Relaxed structures: Nb3Pt

In Nb3Pt, one Pt atom in 8 was replaced by Mg or Si. All runs used one cell of 32 atoms, in which the atoms and the lattice relaxed.

Mg substituting for Pt in Nb3Pt (Pm-3n), 1 in 8, relaxed in r2SCAN:
{"group": "Im-3", "cell": {"a": 10.362}, "sites": [["Mg", "2a", 0, 0, 0], ["Nb", "24g", 0, 0.128, 0.2489], ["Nb", "24g", 0, 0.376, 0.2519], ["Pt", "6b", 0, 0, 0.5], ["Pt", "8c", 0.25, 0.25, 0.25]]}

Mg substituting for Pt in Nb3Pt (Pm-3n), 1 in 8, relaxed in PBEsol:
{"group": "Im-3", "cell": {"a": 10.283}, "sites": [["Mg", "2a", 0, 0, 0], ["Nb", "24g", 0, 0.1277, 0.2502], ["Nb", "24g", 0, 0.3754, 0.2515], ["Pt", "6b", 0, 0, 0.5], ["Pt", "8c", 0.25, 0.25, 0.25]]}

Mg substituting for Pt in Nb3Pt (Pm-3n), 1 in 8, relaxed in r2SCAN+SOC:
{"group": "Im-3", "cell": {"a": 10.359}, "sites": [["Mg", "2a", 0, 0, 0], ["Nb", "24g", 0, 0.1278, 0.2492], ["Nb", "24g", 0, 0.3759, 0.2517], ["Pt", "6b", 0, 0, 0.5], ["Pt", "8c", 0.25, 0.25, 0.25]]}

Mg substituting for Pt in Nb3Pt (Pm-3n), 1 in 8, relaxed in HSE06:
{"group": "Im-3", "cell": {"a": 10.322}, "sites": [["Mg", "2a", 0, 0, 0], ["Nb", "24g", 0, 0.1285, 0.2468], ["Nb", "24g", 0, 0.3767, 0.2524], ["Pt", "6b", 0, 0, 0.5], ["Pt", "8c", 0.25, 0.25, 0.25]]}

Mg substituting for Pt in Nb3Pt (Pm-3n), 1 in 8, relaxed in HSE12s:
{"group": "Im-3", "cell": {"a": 10.314}, "sites": [["Mg", "2a", 0, 0, 0], ["Nb", "24g", 0, 0.1285, 0.2469], ["Nb", "24g", 0, 0.3769, 0.2522], ["Pt", "6b", 0, 0, 0.5], ["Pt", "8c", 0.25, 0.25, 0.25]]}

Si substituting for Pt in Nb3Pt (Pm-3n), 1 in 8, relaxed in r2SCAN:
{"group": "Im-3", "cell": {"a": 10.325}, "sites": [["Nb", "24g", 0, 0.1275, 0.242], ["Nb", "24g", 0, 0.3768, 0.2524], ["Pt", "6b", 0, 0, 0.5], ["Pt", "8c", 0.25, 0.25, 0.25], ["Si", "2a", 0, 0, 0]]}

Si substituting for Pt in Nb3Pt (Pm-3n), 1 in 8, relaxed in PBEsol:
{"group": "Im-3", "cell": {"a": 10.247}, "sites": [["Nb", "24g", 0, 0.127, 0.243], ["Nb", "24g", 0, 0.3762, 0.2522], ["Pt", "6b", 0, 0, 0.5], ["Pt", "8c", 0.25, 0.25, 0.25], ["Si", "2a", 0, 0, 0]]}

Si substituting for Pt in Nb3Pt (Pm-3n), 1 in 8, relaxed in r2SCAN+SOC:
{"group": "Im-3", "cell": {"a": 10.322}, "sites": [["Nb", "24g", 0, 0.1272, 0.2423], ["Nb", "24g", 0, 0.3766, 0.2522], ["Pt", "6b", 0, 0, 0.5], ["Pt", "8c", 0.25, 0.25, 0.25], ["Si", "2a", 0, 0, 0]]}

Si substituting for Pt in Nb3Pt (Pm-3n), 1 in 8, relaxed in HSE06:
{"group": "Im-3", "cell": {"a": 10.289}, "sites": [["Nb", "24g", 0, 0.1282, 0.2407], ["Nb", "24g", 0, 0.3775, 0.2526], ["Pt", "6b", 0, 0, 0.5], ["Pt", "8c", 0.25, 0.25, 0.25], ["Si", "2a", 0, 0, 0]]}

Si substituting for Pt in Nb3Pt (Pm-3n), 1 in 8, relaxed in HSE12s:
{"group": "Im-3", "cell": {"a": 10.28}, "sites": [["Nb", "24g", 0, 0.1282, 0.2408], ["Nb", "24g", 0, 0.3776, 0.2524], ["Pt", "6b", 0, 0, 0.5], ["Pt", "8c", 0.25, 0.25, 0.25], ["Si", "2a", 0, 0, 0]]}
